Trigonal FeHg2F6 from first principles

The starting structure is that of Na2TiF6 (P-3m1), with Ti replaced by Fe, and Na replaced by Hg.

VASP relaxed the atoms and the lattice in PBE+U, with PBE PAW potentials (F, Fe_pv, Hg), a 520 eV cutoff, Gaussian smearing of 0.05 eV, U = 5.3 eV on Fe d and 3×3×5 k-points along the computed cell's own vectors. r2SCAN was run once at that geometry, with no U, from the same starting spins. The spins are collinear and spin–orbit coupling is left out, so no moment has an orbital part. An atom's moment is the part within a sphere round it, so the atoms' moments needn't add up to the cell's. In a test, such moments on V to Ni lay typically 0.2 to 0.4 μB from measured ordered moments. In a test, a search of spin orders like the one below ended with antiparallel spins for three in four known antiferromagnets, and with parallel ones for seven in eight ferromagnets.

Computing times, on virtual CPUs of a shared Intel Xeon server
Method | k-points | Work | Runs | Total CPU time
PBE+U (VASP) | 3×3×5 | 1 cell of 27 atoms, relaxed | 5 | 5.2 h
r2SCAN (VASP) | 3×3×5 | 1 cell of 27 atoms, fixed geometry | 1 | 3.1 h
A total includes any relaxation, mostly from another method's geometry, and further runs for band edges, spin states, other properties or references, whose cells and meshes can differ.

A machine-learned potential finds that the relaxed structure, once disturbed, distorts and gains about 36 meV per atom or more. In a metal, r2SCAN tends to overstate moments. The PBE+U formation energy is against the pure elements, each relaxed by the same method but with no U on Fe. It includes the fitted corrections of Wang et al. (2021) that the Materials Project uses: −0.462 eV for each F and −2.256 eV for each Fe. In a test on known compounds, such values lay typically 0.05 eV per atom from measured enthalpies, and over 0.18 in one case of ten. It doesn't show whether the crystal is stable against other compounds.

The crystal is trigonal, P-3m1 (No. 164), with a = 9.992 Å, c = 5.192 Å. These and the sites are of the conventional cell, and the computed one has 27 atoms.

Element | Site | Position | Spin moment in PBE+U (μB) | Spin moment in r2SCAN (μB)
F | 6i | 0.1475, 0.5738, 0.3270 | 0.06 | 0.07
F | 6i | 0.4799, 0.2400, 0.2373 | 0.03 | 0.03
F | 6i | 0.0986, 0.1972, 0.1936 | 0.07 | 0.08
Fe | 2d | 2/3, 1/3, 0.4682 | 4.37 | 4.19
Fe | 1a | 0, 0, 0 | 4.41 | 4.25
Hg | 6g | 0, 0.3585, 0 | −0.06 | −0.10

Net spin moment of the 27-atom cell: PBE+U gives 13.84 μB, r2SCAN gives 13.21 μB
Formation energy: PBE+U gives −1.958 eV/atom
Volume: PBE+U gives 16.63 Å³ per atom

In PBE+U the state given has parallel spins, and no gap or one of under 0.1 eV. Its spins started with sizes of 5 μB on Fe. The crystal was first relaxed from a start with parallel spins, and two other patterns of signs were then tried at that geometry. The first state is the one given. The nearest other had antiparallel spins that don't cancel, with a net moment of 4.06 μB for this cell, and lay 5 meV per atom of Fe above it. So small a difference leaves the true order open. The relaxation kept the symmetry of the atoms and their starting spins. Any distortions of under 0.02 Å were then averaged out. r2SCAN reached another spin state than PBE+U did.